Relaxed structures: Mo9NiSi6

One point defect at a time was put into Mo9NiSi6: Si vacancy (next to 9 Mo and 1 Ni); Mo vacancy (6-fold site); Si-on-Mo antisite (15-fold site). The perfect cell has 32 atoms. Its lattice was held, and the atoms relaxed.

Mo9NiSi6 (C2), relaxed in r2SCAN:
{"group": "C2", "cell": {"a": 10.724, "b": 9.54, "c": 4.898, "beta": 117.18}, "sites": [["Mo", "2a", 0, 0.0002, 0], ["Mo", "4c", 0.078, 0.2755, 0.3267], ["Mo", "4c", 0.0781, 0.7245, 0.8295], ["Mo", "4c", 0.2245, 0.4219, 0.9732], ["Mo", "4c", 0.2245, 0.578, 0.4759], ["Ni", "2b", 0, 0.9997, 0.5], ["Si", "2a", 0, 0.5, 0], ["Si", "2b", 0, 0.5, 0.5], ["Si", "4c", 0.1603, 0.8397, 0.433], ["Si", "4c", 0.1603, 0.1603, 0.8873]]}

Mo9NiSi6 (C2), relaxed in PBEsol:
{"group": "C2", "cell": {"a": 10.683, "b": 9.506, "c": 4.875, "beta": 117.15}, "sites": [["Mo", "2a", 0, 0.0002, 0], ["Mo", "4c", 0.0779, 0.2753, 0.3266], ["Mo", "4c", 0.078, 0.7247, 0.8293], ["Mo", "4c", 0.2247, 0.422, 0.9734], ["Mo", "4c", 0.2247, 0.5779, 0.4761], ["Ni", "2b", 0, 0.9997, 0.5], ["Si", "2a", 0, 0.5, 0], ["Si", "2b", 0, 0.5, 0.5], ["Si", "4c", 0.1607, 0.8393, 0.432], ["Si", "4c", 0.1607, 0.1607, 0.8891]]}

A neutral Si vacancy (next to 9 Mo and 1 Ni) in Mo9NiSi6 (C2), 32-atom cell, relaxed in r2SCAN:
31
Lattice="-4.7699 -4.7699 2.4491 -4.7699 4.7699 -2.4491 0 0 -9.7963" pbc="T T T"
Si -4.778 0.022 -9.797
Si -3.251 3.246 -8.701
Mo -4.034 -2.114 -8.551
Mo -6.926 -0.753 -8.595
Mo -2.628 0.759 -8.575
Mo -5.544 2.19 -8.559
Si -1.511 -1.511 -8.532
Ni -0.035 -0.034 -7.376
Mo -4.597 -4.589 -7.28
Si -4.79 0.007 -7.345
Si -1.542 1.495 -6.246
Mo -5.5 -2.179 -6.129
Mo -2.603 -0.808 -6.114
Mo -6.946 0.737 -6.121
Mo -4.038 2.138 -6.134
Si -6.315 3.222 -6.049
Mo -9.523 0.012 -4.889
Si -4.779 -0.023 -4.905
Ni -4.8 4.738 -4.857
Si -3.255 3.236 -3.76
Mo -4.039 -2.183 -3.675
Mo -6.92 -0.752 -3.66
Mo -2.627 0.726 -3.697
Mo -5.529 2.146 -3.67
Si -4.761 -0.011 -2.458
Mo -5.524 -2.134 -1.225
Mo -2.619 -0.75 -1.214
Mo -6.907 0.738 -1.208
Mo -4.006 2.151 -1.238
Si -3.247 -3.237 -1.092
Si -6.286 -3.246 1.132

A neutral Si vacancy (next to 9 Mo and 1 Ni) in Mo9NiSi6 (C2), 32-atom cell, relaxed in PBEsol:
31
Lattice="-4.7528 -4.7528 2.4373 -4.7528 4.7528 -2.4373 0 0 -9.7493" pbc="T T T"
Si -4.76 0.021 -9.75
Ni -4.766 4.735 -9.772
Si -3.233 3.224 -8.651
Mo -6.907 -0.736 -8.554
Mo -4.013 -2.11 -8.509
Si -1.503 -1.504 -8.495
Mo -2.616 0.751 -8.534
Mo -5.536 2.176 -8.521
Si -4.773 0.005 -7.31
Mo -4.587 -4.576 -7.247
Si -1.543 1.492 -6.209
Mo -5.471 -2.176 -6.101
Mo -2.598 -0.813 -6.086
Mo -6.922 0.735 -6.093
Mo -4.027 2.131 -6.107
Mo -9.491 0.008 -4.865
Si -4.762 -0.024 -4.883
Ni -4.786 4.717 -4.834
Mo -4.023 -2.178 -3.66
Mo -2.616 0.723 -3.68
Mo -5.508 2.139 -3.652
Si -3.238 3.222 -3.738
Si -1.545 -1.545 -3.583
Mo -6.897 -0.749 -3.645
Si -4.745 -0.011 -2.447
Mo -5.502 -2.127 -1.22
Mo -2.607 -0.745 -1.209
Mo -6.884 0.742 -1.201
Mo -3.995 2.145 -1.231
Si -3.233 -3.224 -1.092
Si -6.268 -3.223 1.13

A neutral Mo vacancy (6-fold site) in Mo9NiSi6 (C2), 32-atom cell, relaxed in r2SCAN:
{"group": "C2", "cell": {"a": 10.724, "b": 9.54, "c": 9.796, "beta": 117.18}, "sites": [["Mo", "2b", 0, 0.0013, 0.5], ["Mo", "4c", 0.0778, 0.7276, 0.4123], ["Mo", "4c", 0.0809, 0.2736, 0.6644], ["Mo", "4c", 0.0832, 0.2769, 0.1665], ["Mo", "4c", 0.086, 0.7212, 0.9207], ["Mo", "4c", 0.2217, 0.4142, 0.9823], ["Mo", "4c", 0.222, 0.583, 0.7369], ["Mo", "4c", 0.2269, 0.5814, 0.2383], ["Mo", "4c", 0.2278, 0.4225, 0.4912], ["Ni", "4c", 0.0018, 0.9994, 0.2333], ["Si", "2a", 0, 0.4995, 0], ["Si", "2b", 0, 0.4998, 0.5], ["Si", "4c", 0.0033, 0.5, 0.2523], ["Si", "4c", 0.1479, 0.1466, 0.9601], ["Si", "4c", 0.1503, 0.8481, 0.1913], ["Si", "4c", 0.1567, 0.845, 0.7197], ["Si", "4c", 0.1585, 0.1602, 0.4404]]}

A neutral Mo vacancy (6-fold site) in Mo9NiSi6 (C2), 32-atom cell, relaxed in PBEsol:
{"group": "C2", "cell": {"a": 10.683, "b": 9.506, "c": 9.749, "beta": 117.15}, "sites": [["Mo", "2b", 0, 0.0013, 0.5], ["Mo", "4c", 0.0778, 0.7277, 0.4124], ["Mo", "4c", 0.0813, 0.2736, 0.6646], ["Mo", "4c", 0.0829, 0.277, 0.1665], ["Mo", "4c", 0.086, 0.7211, 0.9203], ["Mo", "4c", 0.2215, 0.414, 0.9825], ["Mo", "4c", 0.222, 0.5827, 0.7366], ["Mo", "4c", 0.2269, 0.5817, 0.2383], ["Mo", "4c", 0.228, 0.4226, 0.4912], ["Ni", "4c", 0.0019, 0.9994, 0.233], ["Si", "2a", 0, 0.4997, 0], ["Si", "2b", 0, 0.4997, 0.5], ["Si", "4c", 0.0033, 0.5001, 0.2524], ["Si", "4c", 0.148, 0.1463, 0.9616], ["Si", "4c", 0.1503, 0.848, 0.19], ["Si", "4c", 0.1572, 0.8447, 0.7192], ["Si", "4c", 0.1587, 0.1607, 0.4411]]}

A neutral Si-on-Mo antisite (15-fold site) in Mo9NiSi6 (C2), 32-atom cell, relaxed in r2SCAN:
32
Lattice="-4.7699 -4.7699 2.4491 -4.7699 4.7699 -2.4491 0 0 -9.7963" pbc="T T T"
Si -6.298 3.212 -10.927
Ni -4.794 4.728 -9.792
Si -3.235 3.146 -8.679
Mo -2.598 0.701 -8.595
Mo -5.488 2.137 -8.602
Mo -4.034 -2.124 -8.548
Mo -6.882 -0.665 -8.47
Mo -4.756 -4.753 -7.334
Si -4.774 0.049 -7.332
Si -3.241 -3.203 -6.068
Mo -5.509 -2.126 -6.129
Mo -2.61 -0.75 -6.114
Si -7.322 0.629 -6.083
Mo -4.003 2.162 -6.144
Si -6.296 3.172 -6.034
Si -4.767 0.063 -4.923
Ni -4.771 4.725 -4.884
Si -6.297 -3.221 -3.77
Mo -6.883 -0.647 -3.778
Mo -4.014 -2.135 -3.72
Mo -2.599 0.736 -3.679
Mo -5.475 2.157 -3.653
Si -4.738 -0.019 -2.464
Mo -4.765 -4.759 -2.44
Si -7.977 -1.519 -1.331
Mo -5.521 -2.13 -1.218
Mo -2.599 -0.769 -1.234
Mo -6.869 0.73 -1.212
Mo -4.003 2.152 -1.233
Si -3.253 -3.219 -1.022
Si -4.745 -0.005 0.002
Si -6.294 -3.223 1.122

A neutral Si-on-Mo antisite (15-fold site) in Mo9NiSi6 (C2), 32-atom cell, relaxed in PBEsol:
32
Lattice="-4.7528 -4.7528 2.4373 -4.7528 4.7528 -2.4373 0 0 -9.7493" pbc="T T T"
Si -6.279 3.198 -10.885
Ni -4.786 4.699 -9.746
Mo -2.59 0.699 -8.553
Mo -5.467 2.133 -8.558
Si -3.218 3.139 -8.631
Mo -4.018 -2.116 -8.506
Mo -6.859 -0.664 -8.434
Mo -4.735 -4.735 -7.301
Si -4.759 0.048 -7.296
Mo -5.487 -2.126 -6.103
Mo -2.6 -0.746 -6.082
Mo -3.988 2.155 -6.115
Si -3.223 -3.188 -6.047
Si -7.265 0.645 -6.043
Si -6.278 3.154 -6.02
Si -4.751 0.061 -4.9
Ni -4.776 4.687 -4.863
Si -6.277 -3.206 -3.75
Mo -6.861 -0.649 -3.756
Mo -4.005 -2.124 -3.699
Mo -2.588 0.734 -3.664
Mo -5.458 2.149 -3.637
Si -4.72 -0.016 -2.452
Mo -4.742 -4.734 -2.428
Si -7.947 -1.519 -1.319
Mo -5.499 -2.122 -1.212
Mo -2.587 -0.765 -1.229
Mo -6.846 0.725 -1.207
Mo -3.989 2.146 -1.225
Si -3.241 -3.206 -1.013
Si -4.727 -0.003 0.002
Si -6.275 -3.208 1.12
